Crystal record: NbMoCu3Al3 (Pm)

The starting structure is that of NbMoAl6 (P4/mmm), with 1/2 of the Al replaced by Cu in one ordered arrangement.

Method
PBE: plane-wave DFT (VASP), gave the structure
PET-MAD-S 1.6: machine-learned potential, relaxed for itself

Computing times, on virtual CPUs of a shared server
Method | k-points | One run
PBE (VASP) | 4×8×4 | 3.9 min on 6 CPUs
SCAN (VASP) | 4×8×4 | 4.7 min on 16 CPUs
PET-MAD-S 1.6 | n/a | under 1 s on 1 CPU
One run is the wall time to compute the 16-atom cell from scratch, at fixed geometry with those k-points, plus any analysis of its bands, orbitals and charges, which differs between methods.

The density of states is a broadened average over interpolated bands, and can be 20% or more from the value at the Fermi level itself. The k-mesh alone can make changes of about 3% in the density of states, so its trend here is hardly resolved.

Structure
The crystal is monoclinic (Pm). Its primitive cell in POSCAR format:
NbMoCu3Al3
1.0
7.6876 0 0.0004
0 -3.8664 0
0.0518 0 -7.8306
Al Cu Nb Mo
6 6 2 2
Direct
0.0032 0 0.4801
0.2518 0 0.7607
0.9999 0.5 0.7679
0.7486 0 0.7612
0.7412 0 0.2368
0.4999 0.5 0.7574
0.2505 0.5 0.0181
0.0028 0.5 0.2402
0.2535 0 0.2444
0.7492 0.5 0.0172
0.4987 0 0.4791
0.4976 0.5 0.2442
0.2469 0.5 0.485
0.7568 0.5 0.4872
0.0034 0 0.0123
0.4959 0 0.0082

Properties
Property | Method and value
Formation energy (eV/atom) | PBE gives −0.036, PET-MAD-S 1.6 gives −0.044
Volume per atom (Å³) | PBE gives 14.55, PET-MAD-S 1.6 gives 14.18
Bulk modulus (GPa) | PET-MAD-S 1.6 gives 140
Density of states within 0.4 eV of E_F (states/eV per atom) | PBE gives 0.55

It has no band gap in PBE, and the states at the Fermi level are mainly Mo d and Nb d.

Stability
At 0 K, PET-MAD-S 1.6 finds no imaginary vibration in a supercell of 32 atoms.